Ag2ScAlO4 (P2/m)

Ag2ScAlO4 was derived from AgAlO2 (R-3m) by making a 1 + 1 superlattice of Al and Sc (11-20) planes.

How was it computed?
HSE06: hybrid DFT (our DFT code), gave the structure
r2SCAN: meta-GGA DFT (our DFT code), relaxed for itself
MACE-MPA-0: machine-learned potential, relaxed for itself
mBJ: DFT with a model potential (VASP), at the HSE06 geometry

Computing times, on virtual CPUs of a shared AMD EPYC server
Method | k-points | One run
HSE06 (our DFT code) | 9×5×4 | 94 s on 2 CPUs
HSE06 (VASP) | 6×3×3 | not given
r2SCAN (our DFT code) | 9×5×4 | 64 s on 1 CPU
mBJ (VASP) | 9×5×4 | not given
HISS (our DFT code) | 6×3×3 | 58 s on 1 CPU
MACE-MPA-0 | n/a | under 1 s on 1 CPU
One run is the wall time to compute the 8-atom cell from scratch, at fixed geometry with those k-points, plus any analysis of its bands, orbitals and charges, which differs between methods. Semilocal runs correct the energies, forces and stresses of HSE06 (VASP) and HISS (our DFT code) for a coarse k-mesh, and a single run's time leaves them out.

What does the calculation predict?
Property | HSE06 | r2SCAN | MACE-MPA-0 | mBJ
Band gap (eV) | 3.00 | 2.05 | n/a | 2.43
Formation energy (eV/atom) | −2.167 | −2.298 | −2.208 | n/a
Volume per atom (Å³) | 12.40 | 12.36 | 12.86 | n/a
Bulk modulus (GPa) | n/a | n/a | 142 | n/a
Harmonic-mean electron mass (m_e) | 0.546 | 0.541 | n/a | 0.598
Harmonic-mean hole mass (m_e) | 0.86 | 0.92 | n/a | 1.11

In HSE06 the gap is indirect. The hybrid HISS in our DFT code disagrees on the band gap, giving 3.79 eV.

What is known of its stability?
At 0 K, PBEsol in our DFT code finds no imaginary vibration at the zone centre.

Where are the atoms?
data_Ag2ScAlO4
_symmetry_space_group_name_H-M 'P2/m'
_symmetry_Int_Tables_number 10
_cell_length_a 5.302
_cell_length_b 3.053
_cell_length_c 6.389
_cell_angle_alpha 90
_cell_angle_beta 106.4
_cell_angle_gamma 90
loop_
_atom_site_label
_atom_site_fract_x
_atom_site_fract_y
_atom_site_fract_z
O1 0.0918 0 0.3394
O2 0.6374 0.5 0.3402
Sc1 0.5 0 0.5
Al1 0 0.5 0.5
Ag1 0 0 0
Ag2 0.5 0.5 0

Sc has 6 O at 2.08 to 2.12 Å; Al has 6 O at 1.91 to 1.98 Å.